Relaxed structures: AuSnSb2

Films of AuSnSb2 with (100) faces were cut to different thicknesses. Each has the bulk's composition, and bare surfaces. Indices refer to the conventional cell of the ordered crystal (Cmmm). The in-plane lattice was held at the bulk's, and all atoms relaxed.

AuSnSb2 (Cmmm), relaxed in r2SCAN (VASP):
{"group": "Cmmm", "cell": {"a": 5.953, "b": 8.296, "c": 4.179}, "sites": [["Au", "2a", 0, 0, 0], ["Sb", "4j", 0, 0.2243, 0.5], ["Sn", "2b", 0, 0.5, 0]]}

The (100) surface of AuSnSb2 (Cmmm), 5.9 Å film, relaxed in r2SCAN (VASP):
8
Lattice="4.179 0 0 0 8.2952 0 0 0 15.9428" pbc="T T F"
Sn 0 0 6.565
Sb 2.089 2.291 6.559
Au 0 4.148 6.642
Sb 2.089 6.005 6.559
Au 0 0 9.301
Sb 2.089 1.857 9.384
Sn 0 4.148 9.378
Sb 2.089 6.439 9.384

The (100) surface of AuSnSb2 (Cmmm), 5.9 Å film, relaxed in PBEsol (VASP):
8
Lattice="4.1541 0 0 0 8.2541 0 0 0 15.9428" pbc="T T F"
Sn 0 0 6.592
Sb 2.077 2.303 6.56
Au 0 4.127 6.629
Sb 2.077 5.952 6.56
Au 0 0 9.313
Sb 2.077 1.825 9.383
Sn 0 4.127 9.35
Sb 2.077 6.43 9.383

The (100) surface of AuSnSb2 (Cmmm), 8.8 Å film, relaxed in r2SCAN (VASP):
12
Lattice="4.179 0 0 0 8.2952 0 0 0 18.8855" pbc="T T F"
Sb 2.089 2.3 6.32
Sb 2.089 5.997 6.32
Au 0 4.148 6.579
Sn 0 0 6.665
Au 0 0 9.443
Sb 2.089 1.873 9.443
Sn 0 4.148 9.443
Sb 2.089 6.423 9.443
Sn 0 0 12.22
Au 0 4.148 12.307
Sb 2.089 2.3 12.565
Sb 2.089 5.997 12.565

The (100) surface of AuSnSb2 (Cmmm), 8.8 Å film, relaxed in PBEsol (VASP):
12
Lattice="4.1541 0 0 0 8.2541 0 0 0 18.8855" pbc="T T F"
Sb 2.077 2.314 6.356
Sb 2.077 5.941 6.356
Au 0 4.128 6.606
Sn 0 0 6.684
Au 0 0 9.443
Sb 2.077 1.84 9.443
Sn 0 4.128 9.443
Sb 2.077 6.415 9.443
Sn 0 0 12.202
Au 0 4.128 12.279
Sb 2.077 2.314 12.53
Sb 2.077 5.941 12.53

The (100) surface of AuSnSb2 (Cmmm), 11.8 Å film, relaxed in r2SCAN (VASP):
16
Lattice="4.179 0 0 0 8.2952 0 0 0 21.8283" pbc="T T F"
Sb 2.089 2.346 6.361
Sb 2.089 5.959 6.362
Sn 0 0.005 6.58
Au 0 4.153 6.645
Sb 2.089 1.881 9.183
Sb 2.089 6.422 9.184
Au 0 0.004 9.355
Sn 0 4.152 9.62
Sn 0 8.292 12.208
Au 0 4.145 12.473
Sb 2.089 2.267 12.645
Sb 2.089 6.022 12.644
Sn 0 4.143 15.249
Au 0 8.291 15.183
Sb 2.089 1.803 15.467
Sb 2.089 6.485 15.467

The (100) surface of AuSnSb2 (Cmmm), 11.8 Å film, relaxed in PBEsol (VASP):
16
Lattice="4.1541 0 0 0 8.2541 0 0 0 21.8283" pbc="T T F"
Sb 2.077 2.347 6.409
Sb 2.077 5.922 6.41
Sn 0 0.009 6.639
Au 0 4.135 6.722
Sb 2.077 1.85 9.23
Sb 2.077 6.413 9.232
Au 0 0.005 9.398
Sn 0 4.131 9.614
Sn 0 8.251 12.215
Au 0 4.124 12.43
Sb 2.077 2.278 12.599
Sb 2.077 5.969 12.596
Au 0 8.248 15.106
Sn 0 4.12 15.189
Sb 2.077 1.781 15.419
Sb 2.077 6.461 15.418
